Relaxed structures: ScAgSe2

Films of ScAgSe2 with (100) faces were cut to different thicknesses. Each has the bulk's composition, and bare surfaces. The in-plane lattice was held at the bulk's, and all atoms relaxed.

The (100) surface of ScAgSe2 (P212121), 4.0 Å film, relaxed in HSE06:
16
Lattice="6.804 0 0 0 13.1929 0 0 0 16.7584" pbc="T T F"
Se 6.519 0 7.099
Se 3.402 3.298 7.128
Se 0.285 6.596 7.099
Se 3.402 9.895 7.128
Ag 1.701 1.5 8.379
Sc 5.103 1.77 8.379
Sc 1.701 4.827 8.379
Ag 5.103 5.097 8.379
Ag 5.103 8.096 8.379
Sc 1.701 8.366 8.379
Sc 5.103 11.423 8.379
Ag 1.701 11.693 8.379
Se 0 3.298 9.631
Se 0 9.895 9.631
Se 3.687 0 9.659
Se 3.117 6.596 9.659

The (100) surface of ScAgSe2 (P212121), 4.0 Å film, relaxed in PBEsol:
16
Lattice="6.5588 0 0 0 13.097 0 0 0 16.7584" pbc="T T F"
Se 6.342 0 7.104
Se 3.279 3.274 7.074
Se 0.216 6.549 7.104
Se 3.279 9.823 7.074
Ag 1.64 1.529 8.379
Sc 4.919 1.757 8.379
Sc 1.64 4.792 8.379
Ag 4.919 5.019 8.379
Ag 4.919 8.078 8.379
Sc 1.64 8.305 8.379
Sc 4.919 11.34 8.379
Ag 1.64 11.568 8.379
Se 3.496 0 9.655
Se 0 3.274 9.685
Se 3.063 6.549 9.654
Se 0 9.823 9.685

The (100) surface of ScAgSe2 (P212121), 4.0 Å film, relaxed in r2SCAN:
16
Lattice="6.7756 0 0 0 13.2208 0 0 0 16.7584" pbc="T T F"
Se 6.501 0 7.098
Se 3.388 3.305 7.125
Se 0.274 6.61 7.098
Se 3.388 9.916 7.125
Ag 1.694 1.491 8.379
Sc 5.082 1.775 8.379
Sc 1.694 4.836 8.379
Ag 5.082 5.12 8.379
Ag 5.082 8.101 8.379
Sc 1.694 8.385 8.379
Sc 5.082 11.446 8.379
Ag 1.694 11.73 8.379
Se 0 3.305 9.633
Se 0 9.916 9.633
Se 3.662 0 9.66
Se 3.114 6.61 9.66

The (100) surface of ScAgSe2 (P212121), 6.0 Å film, relaxed in HSE06:
24
Lattice="6.804 0 0 0 13.1929 0 0 0 18.743" pbc="T T F"
Se 0.536 6.278 7.162
Se 3.931 10.047 7.223
Se 6.228 12.981 7.175
Se 2.88 3.557 7.272
Ag 5.604 8.139 7.51
Sc 4.736 1.773 7.734
Sc 2.1 8.308 7.665
Ag 5.024 5.086 7.764
Ag 1.218 1.518 7.94
Sc 5.175 11.466 9.203
Se 0.625 9.756 9.283
Se 3.358 0.266 9.356
Se 3.446 6.863 9.387
Se 6.179 3.159 9.46
Sc 1.629 4.87 9.54
Ag 5.586 8.114 10.803
Sc 2.068 8.37 11.009
Ag 1.78 11.683 10.98
Sc 4.704 1.712 11.078
Ag 1.2 1.543 11.233
Se 2.873 3.451 11.52
Se 3.924 10.154 11.471
Se 0.576 6.384 11.568
Se 6.268 12.875 11.581

The (100) surface of ScAgSe2 (P212121), 6.0 Å film, relaxed in PBEsol:
24
Lattice="6.5588 0 0 0 13.097 0 0 0 18.743" pbc="T T F"
Se 2.732 3.57 7.195
Se 0.471 6.165 7.155
Se 6.091 12.919 7.235
Se 3.811 9.998 7.257
Ag 5.396 8.054 7.64
Sc 2.078 8.162 7.624
Sc 4.561 1.78 7.764
Ag 4.81 4.995 7.894
Ag 1.156 1.643 8.065
Se 0.647 9.688 9.18
Sc 5.046 11.382 9.232
Se 3.179 0.244 9.325
Se 3.38 6.793 9.418
Sc 1.512 4.834 9.511
Se 5.911 3.139 9.563
Ag 5.403 8.192 10.678
Ag 1.749 11.544 10.849
Sc 1.998 8.329 10.979
Ag 1.163 1.506 11.103
Sc 4.48 1.614 11.119
Se 2.748 3.449 11.486
Se 0.467 6.371 11.508
Se 3.827 10.118 11.548
Se 6.088 12.714 11.588

The (100) surface of ScAgSe2 (P212121), 6.0 Å film, relaxed in r2SCAN:
24
Lattice="6.7756 0 0 0 13.2208 0 0 0 18.743" pbc="T T F"
Se 0.514 6.265 7.181
Se 3.93 10.049 7.228
Se 6.254 13.029 7.186
Se 2.867 3.572 7.269
Ag 5.565 8.116 7.601
Sc 4.736 1.795 7.726
Sc 2.096 8.3 7.655
Ag 4.974 5.11 7.81
Ag 1.212 1.568 8.004
Sc 5.18 11.491 9.182
Se 3.353 0.264 9.327
Se 0.637 9.784 9.252
Se 3.423 6.875 9.416
Se 6.138 3.174 9.491
Sc 1.596 4.88 9.561
Ag 5.563 8.179 10.739
Ag 1.801 11.721 10.933
Sc 2.04 8.406 11.017
Ag 1.211 1.506 11.142
Sc 4.679 1.689 11.088
Se 2.845 3.439 11.515
Se 3.909 10.183 11.474
Se 0.522 6.419 11.557
Se 6.262 12.875 11.562

The (100) surface of ScAgSe2 (P212121), 7.9 Å film, relaxed in HSE06:
32
Lattice="6.804 0 0 0 13.1929 0 0 0 20.7276" pbc="T T F"
Se 0.42 6.39 7.128
Se 6.384 12.986 7.128
Se 3.072 3.473 7.155
Se 3.732 10.07 7.155
Sc 4.865 1.749 7.999
Sc 1.939 8.346 7.999
Ag 1.43 1.478 8.218
Ag 5.041 5.063 8.159
Ag 5.374 8.074 8.218
Ag 1.763 11.659 8.159
Sc 1.625 4.84 8.943
Sc 5.179 11.437 8.943
Se 3.53 0.273 9.587
Se 6.417 3.076 9.551
Se 3.274 6.87 9.587
Se 0.387 9.673 9.551
Se 0.128 6.323 11.141
Se 6.675 12.919 11.141
Se 3.015 3.52 11.177
Se 3.789 10.117 11.177
Sc 5.027 1.756 11.784
Sc 1.777 8.353 11.784
Ag 4.832 5.119 12.51
Ag 1.972 11.715 12.51
Ag 1.639 1.534 12.568
Ag 5.165 8.13 12.568
Sc 1.463 4.847 12.728
Sc 5.341 11.444 12.728
Se 3.822 0.207 13.6
Se 6.474 3.123 13.573
Se 2.982 6.803 13.6
Se 0.33 9.72 13.573

The (100) surface of ScAgSe2 (P212121), 7.9 Å film, relaxed in PBEsol:
32
Lattice="6.5588 0 0 0 13.097 0 0 0 20.7276" pbc="T T F"
Se 2.962 3.456 7.115
Se 0.329 6.369 7.144
Se 3.596 10.004 7.115
Se 6.229 12.918 7.144
Sc 4.696 1.736 8.045
Sc 1.862 8.285 8.045
Ag 4.849 4.995 8.237
Ag 1.71 11.544 8.237
Ag 1.406 1.528 8.261
Ag 5.153 8.076 8.261
Sc 1.555 4.804 8.906
Sc 5.004 11.352 8.906
Se 3.36 0.25 9.614
Se 6.203 3.06 9.622
Se 3.199 6.799 9.614
Se 0.356 9.609 9.622
Se 2.923 3.488 11.106
Se 0.08 6.298 11.113
Se 3.635 10.036 11.106
Se 6.478 12.847 11.113
Sc 4.834 1.745 11.821
Sc 1.725 8.293 11.821
Ag 1.569 1.554 12.49
Ag 4.685 5.021 12.467
Ag 4.99 8.102 12.49
Ag 1.874 11.569 12.467
Sc 1.417 4.812 12.682
Sc 5.142 11.361 12.682
Se 3.609 0.18 13.583
Se 6.242 3.093 13.612
Se 2.95 6.728 13.583
Se 0.317 9.641 13.612

The (100) surface of ScAgSe2 (P212121), 7.9 Å film, relaxed in r2SCAN:
32
Lattice="6.7756 0 0 0 13.2208 0 0 0 20.7276" pbc="T T F"
Se 0.401 6.398 7.126
Se 6.374 13.008 7.126
Se 3.061 3.472 7.155
Se 3.715 10.082 7.155
Sc 4.852 1.745 7.995
Sc 1.924 8.356 7.995
Ag 1.43 1.458 8.243
Ag 5.009 5.08 8.191
Ag 5.346 8.068 8.243
Ag 1.766 11.69 8.191
Sc 1.62 4.839 8.928
Sc 5.156 11.449 8.928
Se 3.509 0.266 9.583
Se 6.395 3.079 9.55
Se 3.266 6.876 9.583
Se 0.38 9.69 9.55
Se 0.121 6.344 11.145
Se 6.654 12.955 11.145
Se 3.007 3.531 11.177
Se 3.768 10.141 11.177
Sc 5.007 1.772 11.8
Sc 1.768 8.382 11.8
Ag 1.621 1.531 12.537
Ag 4.818 5.152 12.485
Ag 5.154 8.141 12.537
Ag 1.958 11.763 12.485
Sc 1.464 4.865 12.733
Sc 5.311 11.476 12.733
Se 3.789 0.212 13.601
Se 6.449 3.138 13.573
Se 2.986 6.823 13.601
Se 0.327 9.749 13.573

The (100) surface of ScAgSe2 (P212121), 9.9 Å film, relaxed in HSE06:
40
Lattice="6.804 0 0 0 13.1929 0 0 0 22.7122" pbc="T T F"
Se 2.958 3.537 7.144
Se 0.488 6.316 7.077
Se 3.884 10.067 7.218
Se 6.286 13.002 7.151
Ag 5.504 8.111 7.6
Sc 4.795 1.772 7.807
Sc 2.059 8.343 7.751
Ag 5.037 5.066 7.943
Ag 1.302 1.493 8.038
Sc 1.604 4.836 9.121
Sc 5.195 11.517 9.085
Se 3.433 0.381 9.448
Se 3.348 6.893 9.429
Se 0.548 9.644 9.371
Se 6.281 3.093 9.476
Ag 1.878 11.687 10.626
Ag 5.497 8.062 10.854
Se 2.82 3.625 11.326
Se 0.446 6.143 11.336
Sc 1.991 8.36 11.33
Sc 4.813 1.763 11.382
Se 3.984 10.222 11.386
Se 6.358 12.739 11.376
Ag 1.307 1.465 11.858
Ag 4.926 5.091 12.086
Se 0.523 9.69 13.236
Se 3.455 0.297 13.283
Se 6.256 3.047 13.341
Se 3.371 6.978 13.264
Sc 1.609 4.92 13.627
Sc 5.2 11.432 13.591
Ag 5.502 8.089 14.674
Ag 1.767 11.663 14.77
Sc 2.009 8.369 14.905
Sc 4.745 1.747 14.961
Ag 1.3 1.515 15.112
Se 2.92 3.47 15.494
Se 0.518 6.406 15.562
Se 3.846 10.134 15.569
Se 6.316 12.912 15.635

The (100) surface of ScAgSe2 (P212121), 9.9 Å film, relaxed in PBEsol:
40
Lattice="6.5588 0 0 0 13.097 0 0 0 22.7122" pbc="T T F"
Se 2.841 3.519 7.05
Se 0.405 6.247 7.032
Se 3.761 10.018 7.239
Se 6.16 12.932 7.23
Sc 1.992 8.246 7.724
Ag 5.263 8.014 7.806
Sc 4.624 1.762 7.851
Ag 4.834 4.978 8.015
Ag 1.264 1.625 8.126
Sc 1.516 4.796 9.019
Sc 5.028 11.446 9.106
Se 0.517 9.558 9.339
Se 3.265 6.811 9.431
Se 3.249 0.386 9.473
Se 6.052 3.099 9.545
Ag 1.826 11.532 10.571
Ag 5.297 8.029 10.873
Se 2.696 3.615 11.272
Se 0.395 6.085 11.299
Sc 1.929 8.291 11.298
Sc 4.63 1.742 11.414
Se 3.863 10.164 11.44
Se 6.164 12.634 11.413
Ag 1.261 1.48 11.84
Ag 4.733 4.984 12.141
Se 3.31 6.934 13.239
Se 0.507 9.647 13.167
Se 3.294 0.263 13.281
Se 6.041 3.009 13.373
Sc 1.531 4.898 13.606
Sc 5.042 11.344 13.693
Ag 5.294 8.173 14.587
Ag 1.725 11.527 14.697
Ag 1.296 1.466 14.906
Sc 1.935 8.311 14.862
Sc 4.567 1.698 14.988
Se 2.798 3.47 15.473
Se 0.399 6.383 15.482
Se 3.717 10.068 15.662
Se 6.153 12.796 15.68

The (100) surface of ScAgSe2 (P212121), 9.9 Å film, relaxed in r2SCAN:
40
Lattice="6.7756 0 0 0 13.2208 0 0 0 22.7122" pbc="T T F"
Se 2.952 3.545 7.137
Se 0.465 6.328 7.087
Se 3.885 10.076 7.229
Se 6.315 13.037 7.164
Sc 4.793 1.775 7.796
Ag 5.462 8.094 7.764
Sc 2.043 8.361 7.75
Ag 4.999 5.087 7.971
Ag 1.306 1.529 8.093
Sc 1.593 4.844 9.099
Sc 5.195 11.536 9.064
Se 3.422 0.374 9.428
Se 3.335 6.904 9.436
Se 0.551 9.67 9.38
Se 6.254 3.107 9.48
Ag 1.886 11.726 10.657
Ag 5.46 8.067 10.916
Se 2.805 3.63 11.322
Se 0.433 6.158 11.335
Sc 1.979 8.379 11.338
Sc 4.796 1.769 11.375
Se 3.971 10.24 11.39
Se 6.343 12.769 11.378
Ag 1.315 1.457 11.796
Ag 4.89 5.115 12.056
Se 0.521 9.718 13.232
Se 3.441 0.293 13.276
Se 6.225 3.06 13.332
Se 3.353 6.985 13.284
Sc 1.58 4.926 13.648
Sc 5.183 11.454 13.614
Ag 5.47 8.14 14.619
Ag 1.777 11.697 14.741
Ag 1.314 1.483 14.948
Sc 1.983 8.385 14.916
Sc 4.732 1.75 14.962
Se 2.891 3.466 15.483
Se 0.461 6.427 15.548
Se 3.824 10.155 15.575
Se 6.311 12.939 15.625
